SrRuIrSe6 (P312)

SrRuIrSe6 was derived from SrRuIrO6 (P312) by replacing O by Se.

How was it computed?
Structure relaxed by PBEsol in our DFT code. Relaxed separately: the hybrid HSE06 (our DFT code) and the machine-learned potential SevenNet-l3i5.

Computing times, on virtual CPUs of a shared AMD EPYC server
Method | k-points | One run
PBEsol (our DFT code) | 6×6×5 | 53 s on 1 CPU
r2SCAN (our DFT code) | 6×6×5 | 48 s on 1 CPU
MGGAC (VASP) | 6×6×5 | not given
HSE06 (our DFT code) | 6×6×5 | 62 s on 8 CPUs
HSE06 (VASP) | 6×6×6 | not given
SevenNet-l3i5 | n/a | under 1 s on 1 CPU
PBEsol+DMFT (w2dynamics) | 6×6×6 | not given
One run is the wall time to compute the 9-atom cell from scratch, at fixed geometry with those k-points, plus any analysis of its bands, orbitals and charges, which differs between methods. HSE06 (VASP) takes its exact exchange from every second k-point along each axis. DMFT's k-points and times are for primitive cells, which can have fewer atoms, and one run covers its bands and all the iterations of its loop.

The cell's proportions changed by 34% as it relaxed. HSE06 tends to make a metal's bands too wide and its moments too large, so a GGA is often nearer to measurement. The density of states is a broadened average over interpolated bands, and can be 20% or more from the value at the Fermi level itself.

What does the calculation predict?
Property | Method and value
Formation energy (eV/atom) | PBEsol gives −0.483, HSE06 gives −0.557, SevenNet-l3i5 gives −0.514
Volume per atom (Å³) | PBEsol gives 22.58, HSE06 gives 22.56, SevenNet-l3i5 gives 24.26
Bulk modulus (GPa) | PBEsol gives 74, HSE06 gives 86, SevenNet-l3i5 gives 60
Density of states at E_F (states/eV per atom) | PBEsol gives 0.46, HSE06 gives 0.22
Shear modulus (GPa) | PBEsol gives 26, HSE06 gives 42, SevenNet-l3i5 gives 12
Debye temperature from elasticity (K) | PBEsol gives 229, HSE06 gives 288, SevenNet-l3i5 gives 161

It has no band gap in PBEsol, and the states at the Fermi level are mainly Se p and Ru d. It has none in HSE06 either. Dynamical mean-field theory (PBEsol+DMFT in w2dynamics; U = 4.8 eV and J = 0.62 eV on Ru d; a static U of 3 eV on Se p) describes the paramagnet at 600 K. Such results depend on U and J, and some true Mott insulators stay metals. The paramagnet is a Fermi liquid. It has a mass enhancement of 1.1 and no large unscreened d moment.

What is known of its stability?
At 0 K, PBEsol finds it unstable, with imaginary vibration at the zone centre (down to 58i cm⁻¹).

Where are the atoms?
data_SrRuIrSe6
_symmetry_space_group_name_H-M 'P312'
_symmetry_Int_Tables_number 149
_cell_length_a 6.858
_cell_length_b 6.858
_cell_length_c 4.989
_cell_angle_alpha 90
_cell_angle_beta 90
_cell_angle_gamma 120
loop_
_atom_site_label
_atom_site_fract_x
_atom_site_fract_y
_atom_site_fract_z
Se1 0.0012 0.6042 0.2336
Sr1 0 0 0
Ru1 0.3333 0.6667 0.5
Ir1 0.6667 0.3333 0.5